Computed properties of Ba2RhPt (R3m)

Ba2RhPt was derived from Ba2RhNi (R3m) by replacing Ni by Pt.

r2SCAN: meta-GGA DFT (our DFT code), gave the structure
HSE06: hybrid DFT (our DFT code), relaxed for itself
PBEsol: plane-wave DFT (our DFT code), relaxed for itself
PET-OMat-S: machine-learned potential, relaxed for itself

Computing times, on virtual CPUs of a shared AMD EPYC server
Method | k-points | One run
r2SCAN (our DFT code) | 10×10×10 | 2 min on 1 CPU
PBEsol (our DFT code) | 10×10×10 | 83 s on 1 CPU
r2SCAN+rVV10 (our DFT code) | 10×10×10 | 77 s on 1 CPU
TM (VASP) | 10×10×10 | not given
HSE06 (our DFT code) | 8×8×8 | 56 s on 8 CPUs
PET-OMat-S | n/a | under 1 s on 1 CPU
One run is the wall time to compute the 4-atom cell from scratch, at fixed geometry with those k-points, plus any analysis of its bands, orbitals and charges, which differs between methods.

The Fermi velocity is from interpolated bands, which at times puts it 10 to 20% too low. HSE06 tends to make a metal's bands too wide and its moments too large, so a GGA is often nearer to measurement. The density of states is a broadened average over interpolated bands, and can be 20% or more from the value at the Fermi level itself.

data_Ba2RhPt
_symmetry_space_group_name_H-M 'R3m'
_symmetry_Int_Tables_number 160
_cell_length_a 4.481
_cell_length_b 4.481
_cell_length_c 26.371
_cell_angle_alpha 90
_cell_angle_beta 90
_cell_angle_gamma 120
loop_
_atom_site_label
_atom_site_fract_x
_atom_site_fract_y
_atom_site_fract_z
Pt1 0 0 0.4136
Rh1 0 0 0.747
Ba1 0 0 0.0035
Ba2 0 0 0.157

At 0 K, r2SCAN finds no imaginary vibration at the zone centre, though PET-OMat-S finds almost no stiffness against one strain.

Property | Method and value
Formation energy (eV/atom) | r2SCAN gives −0.554, HSE06 gives −0.575, PBEsol gives −0.444, PET-OMat-S gives −0.472
Volume per atom (Å³) | r2SCAN gives 38.22, HSE06 gives 38.10, PBEsol gives 36.15, PET-OMat-S gives 39.09
Bulk modulus (GPa) | PBEsol gives 24
Density of states at E_F (states/eV per atom) | r2SCAN gives 0.47, HSE06 gives 0.39, PBEsol gives 0.59
Shear modulus (GPa) | PBEsol gives 8
Highest phonon at Γ (cm⁻¹) | r2SCAN gives 200, HSE06 gives 203, PBEsol gives 211, PET-OMat-S gives 176
Mean Fermi velocity (10⁵ m/s) | r2SCAN gives 3.6, HSE06 gives 4.4, PBEsol gives 3.1

It has no band gap in r2SCAN. It has none in HSE06 either.